Relaxed structures: Mg3ZnO4

One point defect at a time was put into Mg3ZnO4: O vacancy (next to 3 Mg and 3 Zn); Zn vacancy; Mg-on-Zn antisite. The perfect cell has 32 atoms. Its lattice was held, and the atoms relaxed.

A neutral O vacancy (next to 3 Mg and 3 Zn) in Mg3ZnO4 (R-3m), 32-atom cell, relaxed in PBE (Quantum ESPRESSO):
{"group": "R3m", "cell": {"a": 6.05, "c": 29.572}, "sites": [["Mg", "3a", 0, 0, 0.2493], ["Mg", "3a", 0, 0, 0.4999], ["Mg", "3a", 0, 0, 0.749], ["Mg", "9b", 0.0015, 0.5007, 0.5006], ["Mg", "9b", 0.0038, 0.5019, 0.2503], ["Mg", "9b", 0.0094, 0.5047, 0.7512], ["O", "3a", 0, 0, 0.1259], ["O", "3a", 0, 0, 0.6251], ["O", "3a", 0, 0, 0.8735], ["O", "9b", 0.0029, 0.5014, 0.124], ["O", "9b", 0.0034, 0.5017, 0.6218], ["O", "9b", 0.1672, 0.3345, 0.2075], ["O", "9b", 0.1684, 0.3367, 0.7103], ["Zn", "3a", 0, 0, 0.9987], ["Zn", "9b", 0.0233, 0.5117, 0.0017]]}

A neutral Zn vacancy in Mg3ZnO4 (R-3m), 32-atom cell, spin-polarized, relaxed in PBE (Quantum ESPRESSO):
{"group": "R-3m", "cell": {"a": 6.05, "c": 29.572}, "sites": [["Mg", "3b", 0, 0, 0.5], ["Mg", "6c", 0, 0, 0.2483], ["Mg", "9d", 0, 0.5, 0.5], ["Mg", "18h", 0.0048, 0.5024, 0.7487], ["O", "6c", 0, 0, 0.1239], ["O", "6c", 0, 0, 0.3769], ["O", "18h", 0.0004, 0.5002, 0.1256], ["O", "18h", 0.0186, 0.5093, 0.3769], ["Zn", "9e", 0, 0.5, 0]]}

A neutral Mg-on-Zn antisite in Mg3ZnO4 (R-3m), 32-atom cell, relaxed in PBE (Quantum ESPRESSO):
{"group": "R-3m", "cell": {"a": 6.05, "c": 29.572}, "sites": [["Mg", "3a", 0, 0, 0], ["Mg", "3b", 0, 0, 0.5], ["Mg", "6c", 0, 0, 0.2503], ["Mg", "9d", 0, 0.5, 0.5], ["Mg", "18h", 0.0003, 0.5001, 0.2495], ["O", "6c", 0, 0, 0.1253], ["O", "6c", 0, 0, 0.3767], ["O", "18h", 0.0001, 0.5001, 0.8749], ["O", "18h", 0.0041, 0.502, 0.6239], ["Zn", "9e", 0, 0.5, 0]]}
